Relaxed structures: Co3NiAl2

Biaxial strain was applied to Co3NiAl2 in the (100) plane. Positive strain is tensile. Indices refer to the conventional cell of the ordered crystal (Cm). The atoms and the rest of the lattice relaxed, so that the only stress is the imposed one.

Co3NiAl2 (Cm), -1.6% biaxial strain in the (100) plane, spin-polarized, relaxed in r2SCAN:
{"group": "Cm", "cell": {"a": 10.793, "b": 2.626, "c": 5.042, "beta": 101.61}, "sites": [["Al", "2a", 0.1718, 0.5, 0.8512], ["Al", "2a", 0.4918, 0.5, 0.481], ["Co", "2a", 0.1688, 0.5, 0.3443], ["Co", "2a", 0.3324, 0, 0.6695], ["Co", "2a", 0.3333, 0, 0.1654], ["Ni", "2a", 0.002, 0, 0.9885]]}

Co3NiAl2 (Cm), -1.6% biaxial strain in the (100) plane, spin-polarized, relaxed in PBEsol:
{"group": "Cm", "cell": {"a": 10.627, "b": 2.585, "c": 4.966, "beta": 101.09}, "sites": [["Al", "2a", 0.0101, 0, 0.5266], ["Al", "2a", 0.3256, 0, 0.1454], ["Co", "2a", 0.167, 0.5, 0.3323], ["Co", "2a", 0.1696, 0.5, 0.8352], ["Co", "2a", 0.3272, 0, 0.6463], ["Ni", "2a", 0.0004, 0, 0.0143]]}

Co3NiAl2 (Cm), -0.8% biaxial strain in the (100) plane, spin-polarized, relaxed in r2SCAN:
{"group": "Cm", "cell": {"a": 10.675, "b": 2.647, "c": 5.083, "beta": 101.91}, "sites": [["Al", "2a", 0.0083, 0, 0.5187], ["Al", "2a", 0.328, 0, 0.1488], ["Co", "2a", 0.1665, 0.5, 0.8345], ["Co", "2a", 0.1676, 0.5, 0.3307], ["Co", "2a", 0.3316, 0, 0.6562], ["Ni", "2a", 0.4981, 0.5, 0.011]]}

Co3NiAl2 (Cm), -0.8% biaxial strain in the (100) plane, spin-polarized, relaxed in PBEsol:
{"group": "Cm", "cell": {"a": 10.507, "b": 2.606, "c": 5.006, "beta": 101.37}, "sites": [["Al", "2a", 0.1745, 0.5, 0.8541], ["Al", "2a", 0.4894, 0.5, 0.4734], ["Co", "2a", 0.1732, 0.5, 0.3533], ["Co", "2a", 0.3302, 0, 0.1645], ["Co", "2a", 0.333, 0, 0.6681], ["Ni", "2a", 0.4997, 0.5, 0.9866]]}

Co3NiAl2 (Cm), +0.8% biaxial strain in the (100) plane, spin-polarized, relaxed in r2SCAN:
{"group": "Cm", "cell": {"a": 10.43, "b": 2.69, "c": 5.165, "beta": 102.54}, "sites": [["Al", "2a", 0.0086, 0, 0.5189], ["Al", "2a", 0.3279, 0, 0.1494], ["Co", "2a", 0.1665, 0.5, 0.8347], ["Co", "2a", 0.1671, 0.5, 0.3308], ["Co", "2a", 0.3319, 0, 0.6571], ["Ni", "2a", 0.498, 0.5, 0.0091]]}

Co3NiAl2 (Cm), +0.8% biaxial strain in the (100) plane, spin-polarized, relaxed in PBEsol:
{"group": "Cm", "cell": {"a": 10.251, "b": 2.648, "c": 5.087, "beta": 101.98}, "sites": [["Al", "2a", 0.1748, 0.5, 0.8529], ["Al", "2a", 0.4881, 0.5, 0.4734], ["Co", "2a", 0.174, 0.5, 0.3523], ["Co", "2a", 0.3298, 0, 0.1637], ["Co", "2a", 0.3331, 0, 0.6689], ["Ni", "2a", 0.0001, 0, 0.9889]]}

Co3NiAl2 (Cm), +1.6% biaxial strain in the (100) plane, spin-polarized, relaxed in r2SCAN:
{"group": "Cm", "cell": {"a": 10.297, "b": 2.711, "c": 5.206, "beta": 102.87}, "sites": [["Al", "2a", 0.1722, 0.5, 0.8499], ["Al", "2a", 0.491, 0.5, 0.4806], ["Co", "2a", 0.1681, 0.5, 0.3429], ["Co", "2a", 0.3331, 0, 0.1648], ["Co", "2a", 0.3333, 0, 0.6694], ["Ni", "2a", 0.0022, 0, 0.9924]]}

Co3NiAl2 (Cm), +1.6% biaxial strain in the (100) plane, spin-polarized, relaxed in PBEsol:
{"group": "Cm", "cell": {"a": 10.115, "b": 2.669, "c": 5.128, "beta": 102.3}, "sites": [["Al", "2a", 0.1749, 0.5, 0.8523], ["Al", "2a", 0.4875, 0.5, 0.4733], ["Co", "2a", 0.1742, 0.5, 0.3518], ["Co", "2a", 0.3297, 0, 0.1632], ["Co", "2a", 0.3332, 0, 0.6693], ["Ni", "2a", 0.0005, 0, 0.99]]}

Co3NiAl2 (Cm), +1.6% biaxial strain in the (100) plane, other dimensions held, spin-polarized, relaxed in r2SCAN:
{"group": "Cm", "cell": {"a": 10.562, "b": 2.711, "c": 5.206, "beta": 102.4}, "sites": [["Al", "2a", 0.172, 0.5, 0.8506], ["Al", "2a", 0.4915, 0.5, 0.4807], ["Co", "2a", 0.1677, 0.5, 0.3431], ["Co", "2a", 0.3331, 0, 0.6692], ["Co", "2a", 0.3336, 0, 0.165], ["Ni", "2a", 0.0021, 0, 0.9914]]}

Co3NiAl2 (Cm), +1.6% biaxial strain in the (100) plane, other dimensions held, spin-polarized, relaxed in PBEsol:
{"group": "Cm", "cell": {"a": 10.39, "b": 2.669, "c": 5.128, "beta": 101.85}, "sites": [["Al", "2a", 0.1747, 0.5, 0.854], ["Al", "2a", 0.4878, 0.5, 0.4721], ["Co", "2a", 0.1751, 0.5, 0.3531], ["Co", "2a", 0.3297, 0, 0.1633], ["Co", "2a", 0.3329, 0, 0.6693], ["Ni", "2a", 0.4998, 0.5, 0.9881]]}
